Relaxed structures: Ag2CdSiSTe3

In Ag2CdSiSTe3, a fraction x of the S atoms was replaced by Se. Every composition used one cell of 16 atoms with 2 of these sites, and the atoms and the lattice relaxed.

Ag2CdSiSTe3 (P1), relaxed in HSE06 (VASP):
16
Lattice="-0.1334 -4.4054 -6.0676 -0.1109 4.4248 -6.0821 8.7085 0.0221 0.0206" pbc="T T T"
Te 4.585 0.071 -10.796
S 8.385 0.006 -10.537
Cd 2.131 -0.003 -9.266
Si 6.618 -0.014 -9.256
Te 6.424 2.086 -7.859
Te 2.09 -2.397 -7.763
Te 6.437 -2.007 -7.788
Te 2.186 2.471 -7.812
Ag 8.56 -2.411 -6.078
Ag 4.26 -1.918 -6.078
Cd -0.11 2.336 -6.13
Ag 4.326 2.017 -6.001
Te 0.258 -0.049 -4.679
S 4.117 0.025 -4.468
Si 2.369 0.072 -3.303
Ag 6.481 0.072 -3.226

Ag2CdSiSTe3 (P1), relaxed in PBEsol (VASP):
16
Lattice="-0.1286 -4.3584 -5.9712 -0.1095 4.3716 -5.981 8.5866 0.0189 0.0183" pbc="T T T"
Te 4.52 0.075 -10.681
S 8.32 0.008 -10.387
Cd 2.117 -0.008 -9.139
Si 6.538 -0.013 -9.102
Te 6.304 2.105 -7.723
Te 2.183 2.41 -7.653
Te 2.018 -2.354 -7.601
Te 6.297 -2.022 -7.636
Ag 8.384 -2.429 -5.972
Ag 4.137 -1.875 -5.967
Cd -0.113 2.311 -6.028
Ag 4.261 1.98 -5.877
Te 0.247 -0.085 -4.639
S 4.151 0.022 -4.404
Si 2.371 0.068 -3.246
Ag 6.442 0.082 -3.194

Ag2CdSiSTe3 (P1), relaxed in r2SCAN (VASP):
16
Lattice="-0.1289 -4.4004 -6.0379 -0.1062 4.42 -6.0524 8.6936 0.0223 0.0143" pbc="T T T"
Te 4.59 0.081 -10.781
S 8.398 0.007 -10.488
Cd 2.156 -0.001 -9.233
Si 6.62 -0.007 -9.217
Te 6.405 2.105 -7.826
Te 2.198 2.459 -7.756
Te 2.059 -2.386 -7.712
Te 6.395 -2.008 -7.749
Ag 8.5 -2.446 -6.053
Cd -0.112 2.336 -6.097
Ag 4.212 -1.885 -6.048
Ag 4.328 1.999 -5.956
Te 0.272 -0.071 -4.685
S 4.15 0.026 -4.432
Si 2.384 0.071 -3.283
Ag 6.524 0.084 -3.231

Ag4Cd2Si2SeSTe6 (P1), relaxed in r2SCAN (VASP):
16
Lattice="-0.1126 -4.4211 -6.0921 -0.0989 4.4261 -6.0959 8.754 0.0134 -0.0038" pbc="T T T"
Te 4.623 0.052 -10.867
Se 8.508 0.029 -10.662
Cd 2.202 -0.034 -9.316
Si 6.619 -0.031 -9.278
Te 6.449 2.074 -7.872
Te 2.167 -2.418 -7.783
Te 6.45 -2.047 -7.827
Te 2.252 2.431 -7.828
Ag -0.111 -2.314 -6.229
Cd -0.064 2.271 -6.192
Ag 4.312 -1.911 -6.072
Ag 4.372 1.992 -5.995
Te 0.234 -0.062 -4.648
S 4.144 0.012 -4.477
Si 2.389 0.05 -3.302
Ag 6.492 0.046 -3.239

Ag2CdSiSeTe3 (P1), relaxed in PBEsol (VASP):
16
Lattice="-0.1016 -4.395 -6.0655 -0.0917 4.3973 -6.0673 8.7165 0.0096 -0.0162" pbc="T T T"
Te 4.593 0.054 -10.806
Se 8.5 0.026 -10.627
Cd 2.199 -0.035 -9.264
Si 6.604 -0.032 -9.226
Te 6.432 -2.059 -7.774
Te 6.435 2.088 -7.834
Te 2.226 2.403 -7.778
Te 2.106 -2.392 -7.727
Ag 8.586 -2.318 -6.183
Ag 4.26 -2.001 -6.126
Cd -0.068 2.258 -6.143
Ag 4.342 2.078 -6.05
Te 0.225 -0.081 -4.652
Se 4.259 0.01 -4.527
Si 2.359 0.05 -3.273
Ag 6.594 0.051 -3.197

Ag2CdSiSeTe3 (P1), relaxed in r2SCAN (VASP):
16
Lattice="-0.1037 -4.4368 -6.1302 -0.0921 4.4441 -6.1357 8.8147 0.0113 -0.0161" pbc="T T T"
Te 4.657 0.058 -10.9
Se 8.571 0.019 -10.719
Cd 2.228 -0.029 -9.356
Si 6.677 -0.028 -9.331
Te 6.52 -2.046 -7.878
Te 6.524 2.087 -7.932
Te 2.236 2.451 -7.877
Te 2.138 -2.426 -7.834
Ag 8.69 -2.34 -6.251
Ag 4.324 -2.017 -6.201
Cd -0.072 2.283 -6.209
Ag 4.395 2.097 -6.122
Te 0.25 -0.069 -4.697
Se 4.256 0.011 -4.555
Si 2.372 0.053 -3.309
Ag 6.663 0.055 -3.233
